Relaxed structures: K2SiF6

Films of K2SiF6 with (110) faces were cut to different thicknesses. Each has the bulk's composition, and bare surfaces. The in-plane lattice was held at the bulk's, and all atoms relaxed.

The (110) surface of K2SiF6 (Fm-3m), 5.7 Å film, relaxed in r2SCAN:
18
Lattice="8.0362 0 0 0 5.6825 0 0 0 18.2692" pbc="T T F"
F 4.018 1.613 6.66
F 4.018 4.069 6.66
K 2.142 0 7.78
K 5.894 0 7.78
F 2.322 2.841 7.841
Si 4.018 2.841 7.797
F 5.714 2.841 7.841
F 4.018 1.652 9.047
F 4.018 4.03 9.047
F 0 1.189 9.222
F 0 4.493 9.222
F 1.696 0 10.429
F 6.34 0 10.429
Si 0 0 10.472
K 1.876 2.841 10.489
K 6.16 2.841 10.489
F 0 1.228 11.609
F 0 4.454 11.609

The (110) surface of K2SiF6 (Fm-3m), 8.6 Å film, relaxed in r2SCAN:
27
Lattice="8.0362 0 0 0 5.6825 0 0 0 21.129" pbc="T T F"
F 4.018 1.613 6.606
F 4.018 4.07 6.606
Si 4.018 2.841 7.741
K 2.158 0 7.814
K 5.878 0 7.814
F 2.32 2.841 7.798
F 5.716 2.841 7.798
F 4.018 1.645 8.984
F 4.018 4.037 8.984
F 0 1.194 9.359
F 0 4.488 9.359
Si 0 0 10.564
F 1.695 0 10.564
F 6.341 0 10.564
K 2.032 2.841 10.564
K 6.005 2.841 10.564
F 0 1.194 11.77
F 0 4.488 11.77
F 4.018 1.645 12.145
F 4.018 4.037 12.145
K 2.158 0 13.315
K 5.878 0 13.315
F 2.32 2.841 13.331
F 5.716 2.841 13.331
Si 4.018 2.841 13.388
F 4.018 1.613 14.523
F 4.018 4.07 14.523

The (110) surface of K2SiF6 (Fm-3m), 11.4 Å film, relaxed in r2SCAN:
36
Lattice="8.0362 0 0 0 5.6825 0 0 0 23.9887" pbc="T T F"
F 4.018 1.614 6.639
F 4.018 4.069 6.639
K 2.157 0 7.812
K 5.879 0 7.812
F 2.321 2.841 7.832
Si 4.018 2.841 7.777
F 5.715 2.841 7.832
F 4.018 1.646 9.021
F 4.018 4.036 9.021
F 0 1.193 9.313
F 0 4.49 9.313
Si 0 0 10.52
F 1.696 0 10.528
F 6.34 0 10.528
K 2.023 2.841 10.591
K 6.013 2.841 10.591
F 0 1.201 11.716
F 0 4.481 11.716
F 4.018 1.64 12.273
F 4.018 4.043 12.273
K 1.995 0 13.398
K 6.041 0 13.398
F 2.322 2.841 13.461
Si 4.018 2.841 13.469
F 5.714 2.841 13.461
F 4.018 1.649 14.676
F 4.018 4.034 14.676
F 0 1.195 14.968
F 0 4.487 14.968
Si 0 0 16.212
F 1.697 0 16.157
F 6.34 0 16.157
K 1.861 2.841 16.177
K 6.176 2.841 16.177
F 0 1.227 17.349
F 0 4.455 17.349

The (110) surface of K2SiF6 (Fm-3m), 11.4 Å film, relaxed in PBEsol:
36
Lattice="8.0887 0 0 0 5.7196 0 0 0 23.9887" pbc="T T F"
F 4.044 1.624 6.621
F 4.044 4.096 6.621
K 2.196 0 7.809
K 5.893 0 7.809
F 2.341 2.86 7.818
Si 4.044 2.86 7.762
F 5.748 2.86 7.818
F 4.044 1.659 9.013
F 4.044 4.06 9.013
F 0 1.197 9.288
F 0 4.523 9.288
Si 0 0 10.501
F 1.704 0 10.511
F 6.384 0 10.511
K 2.037 2.86 10.58
K 6.052 2.86 10.58
F 0 1.207 11.702
F 0 4.512 11.702
F 4.044 1.653 12.286
F 4.044 4.067 12.286
K 2.007 0 13.408
K 6.081 0 13.408
F 2.34 2.86 13.477
Si 4.044 2.86 13.488
F 5.749 2.86 13.477
F 4.044 1.663 14.7
F 4.044 4.057 14.7
F 0 1.2 14.975
F 0 4.519 14.975
Si 0 0 16.227
F 1.703 0 16.171
F 6.385 0 16.171
K 1.848 2.86 16.18
K 6.24 2.86 16.18
F 0 1.236 17.368
F 0 4.484 17.368
